Relaxed structures: ScV4Ru5

Films of ScV4Ru5 were cut with (110) or (101) faces. Each has the bulk's composition, and bare surfaces. Indices refer to the conventional cell of the ordered crystal (P4/mmm). On the cubic axes of the simpler crystal in which Sc and V aren't told apart, (110) is of the type {110} and (101) is of the type {510}. The in-plane lattice was held at the bulk's, and all atoms relaxed.

The (101) surface of ScV4Ru5 (P4/mmm), 11.8 Å film, relaxed in r2SCAN:
40
Lattice="15.5903 0 0 0 3.0138 0 0 0 24.1838" pbc="T T F"
V 9.268 0 6.672
Ru 1.58 1.507 6.652
V 11.624 0 7.112
Ru 4.429 1.507 7.331
Sc 14.972 0 7.35
Ru 7.405 1.507 7.816
V 2.496 0 8.121
Ru 10.169 1.507 8.432
V 5.489 0 8.733
Ru 13.017 1.507 8.734
Ru 0.822 1.507 9.379
V 8.345 0 9.467
Ru 3.74 1.507 10.041
V 11.431 0 10.105
Sc 14.434 0 10.511
Ru 6.616 1.507 10.662
V 1.893 0 11.12
Ru 9.563 1.507 11.269
V 4.855 0 11.78
Ru 12.466 1.507 11.816
V 7.823 0 12.404
Ru 0.211 1.507 12.368
Ru 3.114 1.507 12.915
V 10.784 0 13.064
Ru 6.062 1.507 13.521
Sc 13.833 0 13.673
V 1.246 0 14.078
Ru 8.937 1.507 14.142
V 4.332 0 14.716
Ru 11.855 1.507 14.805
Ru 15.25 1.507 15.449
V 7.189 0 15.451
Ru 2.508 1.507 15.752
V 10.182 0 16.063
Ru 5.273 1.507 16.368
Sc 13.295 0 16.833
Ru 8.248 1.507 16.853
V 1.053 0 17.072
V 3.409 0 17.512
Ru 11.097 1.507 17.532

The (101) surface of ScV4Ru5 (P4/mmm), 11.8 Å film, relaxed in PBEsol:
40
Lattice="15.4989 0 0 0 2.9961 0 0 0 24.1838" pbc="T T F"
V 9.15 0 6.724
Ru 1.584 1.498 6.685
V 11.573 0 7.168
Sc 14.891 0 7.381
Ru 4.396 1.498 7.351
Ru 7.334 1.498 7.817
V 2.481 0 8.165
Ru 10.103 1.498 8.447
Ru 12.951 1.498 8.746
V 5.448 0 8.765
Ru 0.804 1.498 9.393
V 8.293 0 9.493
V 11.355 0 10.126
Ru 3.715 1.498 10.055
Sc 14.347 0 10.52
Ru 6.574 1.498 10.657
V 1.878 0 11.136
Ru 9.512 1.498 11.27
V 4.831 0 11.796
Ru 12.41 1.498 11.818
V 7.772 0 12.388
Ru 0.193 1.498 12.366
Ru 3.091 1.498 12.914
V 10.725 0 13.048
Ru 6.029 1.498 13.527
Sc 13.755 0 13.664
V 1.248 0 14.058
Ru 8.888 1.498 14.129
V 4.31 0 14.691
Ru 11.799 1.498 14.791
V 7.155 0 15.419
Ru 15.151 1.498 15.438
Ru 2.5 1.498 15.737
V 10.122 0 16.018
Ru 5.269 1.498 16.367
Sc 13.211 0 16.803
Ru 8.207 1.498 16.833
V 1.03 0 17.016
V 3.453 0 17.46
Ru 11.019 1.498 17.499
